Y3Fe3Bi4 (Fdd2)

The starting structure is that of Y3Cu3Sb4 (I-43d), with Cu replaced by Fe, and Sb replaced by Bi.

VASP relaxed the atoms and the lattice in PBE, with PBE PAW potentials (Fe_pv, Y_sv, Bi), a 520 eV cutoff, Gaussian smearing of 0.1 eV and 4×4×4 k-points along the computed cell's own vectors. The spins are collinear and spin–orbit coupling is left out, so no moment has an orbital part. An atom's moment is the part within a sphere round it, so the atoms' moments needn't add up to the cell's. In a test, such moments on V to Ni lay typically 0.2 to 0.4 μB from measured ordered moments. In a test, a search of spin orders like the one below ended with antiparallel spins for three in four known antiferromagnets, and with parallel ones for seven in eight ferromagnets.

Computing times, on virtual CPUs of a shared Intel Xeon server
Method | k-points | Work | Runs | Total CPU time
PBE (VASP) | 4×4×4 | 1 cell of 20 atoms, relaxed | 8 | 8.6 h
A total includes any relaxation, mostly from another method's geometry, and further runs for band edges, spin states, other properties or references, whose cells and meshes can differ.

The PBE formation energy is against the pure elements, each relaxed by the same method, and has no fitted corrections. In a test on known compounds, such values lay typically 0.05 eV per atom from measured enthalpies, and over 0.18 in one case of ten. It doesn't show whether the crystal is stable against other compounds.

The crystal is orthorhombic (Fdd2). Its 20-atom cell in JSON:
{"lattice_angstrom": [[-4.9484, 4.9128, 4.9128], [4.9484, -4.9621, 4.9621], [4.9484, 4.9621, -4.9621]], "species": ["Fe", "Fe", "Fe", "Fe", "Fe", "Fe", "Y", "Y", "Y", "Y", "Y", "Y", "Bi", "Bi", "Bi", "Bi", "Bi", "Bi", "Bi", "Bi"], "fractional": [[0.3814, 0.2532, 0.6311], [0.1186, 0.7496, 0.8718], [0.25, 0.6238, 0.3738], [0.75, 0.8738, 0.1238], [0.6186, 0.3718, 0.2496], [0.8814, 0.1311, 0.7532], [0.867, 0.2485, 0.1184], [0.633, 0.7514, 0.3815], [0.25, 0.1209, 0.8709], [0.75, 0.3709, 0.6209], [0.133, 0.8815, 0.2514], [0.367, 0.6184, 0.7485], [0.6437, 0.5028, 0.0032], [0.5009, 0.9978, 0.6433], [0.9991, 0.6424, 0.4969], [0.8563, 0.8595, 0.8591], [0.4991, 0.9969, 0.1424], [0.1437, 0.5032, 0.0028], [0.0009, 0.1433, 0.4978], [0.3563, 0.3591, 0.3595]]}

Spin moments in μB, in the same order of atoms:
PBE: 2.20 2.20 2.12 −2.12 −2.20 −2.20 0.11 0.11 0.01 −0.01 −0.11 −0.11 0.01 0.01 0.01 0.01 −0.01 −0.01 −0.01 −0.01

Property | Method and value
Net spin moment of the 20-atom cell | PBE gives 0.00 μB
Formation energy | PBE gives −0.202 eV/atom
Volume | PBE gives 24.13 Å³ per atom

In PBE the state given has antiparallel spins that cancel, and no gap or one of under 0.1 eV. Its spins started with sizes of 3 μB on Fe. The crystal was first relaxed from a start with parallel spins, and two other patterns of signs were then tried at that geometry. The lower lay 50 meV per atom of Fe below the first state, so it was relaxed in its turn and is the one given. The first had parallel spins, with a net moment of 14.45 μB for this cell. An order that wasn't tried may lie lower. The relaxation kept the symmetry of the atoms and their starting spins. Any distortions of under 0.02 Å were then averaged out. The crystal started in the space group I-43d and ended in Fdd2. That change may belong to this one state at 0 K, and need not be seen in a sample.